In3IrO6 (R-3)

In3IrO6 was built from Sc3IrO6 (R-3) by replacing Sc by In.

How was it computed?
We optimised the atoms and lattice with plane-wave r2SCAN in VASP, keeping the symmetry. We then ran G0W0@r2SCAN (VASP) on the result. For comparison we relaxed it with PBEsol (GPAW).

Computing times, on virtual CPUs of a shared Intel Xeon server
Method | k-points | One run
r2SCAN (VASP) | 4×4×4 | not given
r2SCAN (GPAW) | 4×4×4 | 4.1 min on 8 CPUs
PBEsol (GPAW) | 4×4×4 | 2.5 min on 8 CPUs
LAK (VASP) | 4×4×4 | not given
MS1 (VASP) | 4×4×4 | not given
HSE06 (VASP) | 2×2×2 | not given
B3PW91 (VASP) | 2×2×2 | not given
G0W0@r2SCAN (VASP) | 2×2×2 | not given
evGW0@r2SCAN (VASP) | 2×2×2 | not given
One run is the wall time to compute the 20-atom cell from scratch, at fixed geometry with those k-points, plus any analysis of its bands, orbitals and charges, which differs between methods.

The G0W0@r2SCAN gap is rough, as its basis and k-mesh aren't fully converged. Spin-orbit coupling is left out of the properties listed below, though the crystal holds Ir.

Where are the atoms?
The crystal is trigonal, R-3 (No. 148, hexagonal axes), with a = 9.066 Å, c = 10.765 Å. Its sites are O 18f (0.0254, 0.2124, 0.4070), 18f (0.1837, 0.1555, 0.1248); In 18f (0.0398, 0.2646, 0.2102); Ir 3a (0, 0, 0), 3b (0, 0, 1/2). In has 6 O at 2.16 to 2.25 Å; Ir has 6 O at 2.05 to 2.08 Å.

What does the calculation predict?
Band gap (eV): r2SCAN gives 0.23, G0W0@r2SCAN gives 0.92, PBEsol gives 0.00
Formation energy (eV/atom): r2SCAN gives −1.554, PBEsol gives −1.367
Volume per atom (Å³): r2SCAN gives 12.77, PBEsol gives 12.65

The self-consistent evGW0@r2SCAN in the program VASP gives a band gap of 0.99 eV. The hybrid B3PW91 in the program VASP disagrees on the band gap, giving 1.51 eV. The hybrid HSE06 in the program VASP disagrees on the band gap, giving 1.23 eV.

What is known of its stability?
At 0 K, the machine-learned potential MACE-MPA-0 finds no imaginary vibration at the zone centre.